Relaxed structures: CdHg2TeSSe

In CdHg2TeSSe, every Cd atom was replaced by Mg, Zn, Sn or Pb. Each began in the structure of CdHg2TeSSe, and the atoms and the lattice relaxed within its symmetry.

CdHg2TeSSe (P21), relaxed in PBEsol:
{"group": "P2_1", "cell": {"a": 7.522, "b": 7.123, "c": 7.527, "beta": 119.93}, "sites": [["Cd", "2a", 0.3248, 0.4982, 0.3525], ["Hg", "2a", 0.0105, 0.013, 0.3526], ["Hg", "2a", 0.309, 0.9752, 0.9887], ["S", "2a", 0.0066, 0.3717, 0.3431], ["Se", "2a", 0.3308, 0.8689, 0.3386], ["Te", "2a", 0.327, 0.3692, 0.0007]]}

MgHg2TeSSe (P21), relaxed in r2SCAN:
{"group": "P2_1", "cell": {"a": 7.482, "b": 7.127, "c": 7.52, "beta": 119.57}, "sites": [["Hg", "2a", 0.3206, 0.5239, 0.0074], ["Hg", "2a", 0.339, 0.9885, 0.3538], ["Mg", "2a", 0.0359, 0.4994, 0.3593], ["S", "2a", 0.3308, 0.6256, 0.3424], ["Se", "2a", 0.0055, 0.1388, 0.3474], ["Te", "2a", 0.3161, 0.1276, 0.9926]]}

ZnHg2TeSSe (P21), relaxed in r2SCAN:
{"group": "P2_1", "cell": {"a": 7.342, "b": 6.994, "c": 7.399, "beta": 119.26}, "sites": [["Hg", "2a", 0.3127, 0.5234, 0.0029], ["Hg", "2a", 0.3343, 0.987, 0.3531], ["S", "2a", 0.3205, 0.6176, 0.3449], ["Se", "2a", 0.0053, 0.1506, 0.3575], ["Te", "2a", 0.3061, 0.121, 0.9814], ["Zn", "2a", 0.0307, 0.5041, 0.3595]]}

SnHg2TeSSe (P21), relaxed in r2SCAN:
{"group": "P2_1", "cell": {"a": 6.935, "b": 6.713, "c": 8.779, "beta": 106.63}, "sites": [["Hg", "2a", 0.184, 0.0238, 0.2033], ["Hg", "2a", 0.3213, 0.466, 0.0118], ["S", "2a", 0.2993, 0.8719, 0.9844], ["Se", "2a", 0.1232, 0.3716, 0.7189], ["Sn", "2a", 0.1189, 0.9644, 0.6919], ["Te", "2a", 0.3094, 0.3985, 0.3174]]}

PbHg2TeSSe (P21), relaxed in r2SCAN:
{"group": "P2_1", "cell": {"a": 7.117, "b": 7.047, "c": 8.385, "beta": 114.96}, "sites": [["Hg", "2a", 0.3303, 0.9825, 0.3227], ["Hg", "2a", 0.3429, 0.5049, 0.0058], ["Pb", "2a", 0.081, 0.977, 0.6878], ["S", "2a", 0.3427, 0.8685, 0.0382], ["Se", "2a", 0.0457, 0.3797, 0.705], ["Te", "2a", 0.3525, 0.3836, 0.3343]]}

PbHg2TeSSe (P21), held on the lattice of CdHg2TeSSe, relaxed in PBEsol (doubtful):
{"group": "P2_1", "cell": {"a": 7.522, "b": 7.123, "c": 7.527, "beta": 119.93}, "sites": [["Hg", "2a", 0.1155, 0.0589, 0.2885], ["Hg", "2a", 0.3058, 0.9919, 0.8991], ["Pb", "2a", 0.3292, 0.5752, 0.6008], ["S", "2a", 0.0105, 0.8196, 0.6069], ["Se", "2a", 0.319, 0.7975, 0.2614], ["Te", "2a", 0.3108, 0.3532, 0.0311]]}

PbHg2TeSSe (P21), held on the lattice of CdHg2TeSSe, relaxed in r2SCAN:
{"group": "P2_1", "cell": {"a": 7.583, "b": 7.191, "c": 7.6, "beta": 119.91}, "sites": [["Hg", "2a", 0.1223, 0.0624, 0.2931], ["Hg", "2a", 0.3141, 0.9939, 0.8967], ["Pb", "2a", 0.3243, 0.576, 0.5939], ["S", "2a", 0.0129, 0.8182, 0.6112], ["Se", "2a", 0.3198, 0.7995, 0.2672], ["Te", "2a", 0.311, 0.3461, 0.0347]]}
